Trigonal InGa4PAs4 from first principles

The starting structure is that of GaAs (F-43m), with 1/5 of the As replaced by P and 1/5 of the Ga replaced by In in one ordered arrangement.

Method
Structure relaxed by HSE06 in the program VASP. Also run on that structure: G0W0@r2SCAN (VASP). Relaxed separately: r2SCAN (VASP).

Computing times, on virtual CPUs of a shared Intel Xeon server
Method | k-points | One run
HSE06 (VASP) | 4×4×4 | 17 min on 16 CPUs
r2SCAN (VASP) | 8×8×8 | 2.7 min on 6 CPUs
G0W0@r2SCAN (VASP) | 4×4×4 | 41 min on 16 CPUs
One run is the wall time to compute the 10-atom cell from scratch, at fixed geometry with those k-points, plus any analysis of its bands, orbitals and charges, which differs between methods. Semilocal runs correct the energies, forces and stresses of HSE06 (VASP) for a coarse k-mesh, and a single run's time leaves them out.

The G0W0@r2SCAN gap is rough, as its basis and k-mesh aren't fully converged. The formation energy's elemental references include orthorhombic P. The HSE06 k-mesh is coarse, which can put its gap about 0.05 eV off.

Structure
data_InGa4PAs4
_symmetry_space_group_name_H-M 'R3m'
_symmetry_Int_Tables_number 160
_cell_length_a 4.04
_cell_length_b 4.04
_cell_length_c 49.688
_cell_angle_alpha 90
_cell_angle_beta 90
_cell_angle_gamma 120
loop_
_atom_site_label
_atom_site_fract_x
_atom_site_fract_y
_atom_site_fract_z
P1 0 0 0.2499
Ga1 0 0 0.9969
Ga2 0 0 0.8031
Ga3 0 0 0.2022
Ga4 0 0 0.5979
As1 0 0 0.0461
As2 0 0 0.4534
As3 0 0 0.8525
As4 0 0 0.6474
In1 0 0 0.4005

Stability
At 0 K, the machine-learned potential PET-OMAD-S finds no imaginary vibration in a supercell of 40 atoms.

Properties
Property | Method and value
Band gap (eV) | HSE06 gives 0.94, G0W0@r2SCAN gives 1.06, r2SCAN gives 0.52
Formation energy (eV/atom) | HSE06 gives −0.428, r2SCAN gives −0.424
Volume per atom (Å³) | HSE06 gives 23.41, r2SCAN gives 23.35
Harmonic-mean electron mass (m_e) | r2SCAN gives 0.051

In HSE06 the gap is direct; the valence edge is mainly As p; the conduction edge is mainly Ga s and As s. GAM typically makes a semiconductor's gap 0.7 eV too narrow. GAM in the program VASP disagrees on the band gap, giving 0.00 eV. PBEsol in the program VASP disagrees on the band gap, giving 0.05 eV.